Crystal record: Rh3Pd3Zn3In2Ga (Cmm2)

Rh3Pd3Zn3In2Ga was modelled from RhPdZnGa (P4mm) by replacing 66.7% of the Ga by In in an ordered pattern.

Structure relaxed by r2SCAN in a DFT program. Relaxed separately: the hybrid HSE06, PBEsol and the machine-learned potential PET-OMat-S.

Computing times, on virtual CPUs of a shared AMD EPYC server
Method | k-points | One run
r2SCAN | 7×5×7 | 2.6 min on 1 CPU
PBEsol | 7×5×7 | 95 s on 1 CPU
HSE06 | 7×5×7 | 84 s on 8 CPUs
HSEsol | 7×5×7 | 83 s on 8 CPUs
PET-OMat-S | n/a | under 1 s on 1 CPU
One run is the wall time to compute the 12-atom cell from scratch, at fixed geometry with those k-points, plus any analysis of its bands, orbitals and charges, which differs between methods.

HSE06 tends to make a metal's bands too wide and its moments too large, so a GGA is often nearer to measurement. The density of states is a broadened average over interpolated bands, and can be 20% or more from the value at the Fermi level itself.

The crystal is orthorhombic (Cmm2). Its primitive cell in POSCAR format:
Rh3Pd3Zn3In2Ga
1.0
-3.1341 -3.1341 0
0 0 -6.0183
6.27 -3.1359 0
Zn Ga In Rh Pd
3 1 2 3 3
Direct
0.5 0.2523 0
0.8309 0.2526 0.6619
0.1691 0.2526 0.3381
0.5 0.778 0
0.8322 0.7608 0.6644
0.1678 0.7608 0.3356
0 0.0122 0
0.3382 0.0166 0.6764
0.6618 0.0166 0.3236
0 0.5006 0
0.3415 0.4985 0.683
0.6585 0.4985 0.317

At 0 K, r2SCAN finds no imaginary vibration at the zone centre.

Property | r2SCAN | HSE06 | PBEsol | PET-OMat-S
Formation energy (eV/atom) | −0.551 | −0.701 | −0.509 | −0.496
Volume per atom (Å³) | 14.78 | 14.86 | 14.57 | 15.29
Bulk modulus (GPa) | n/a | n/a | 173 | 143
Density of states within 0.4 eV of E_F (states/eV per atom) | 0.34 | 0.26 | 0.35 | n/a

It has no band gap in r2SCAN. It has none in HSE06 or HSEsol either.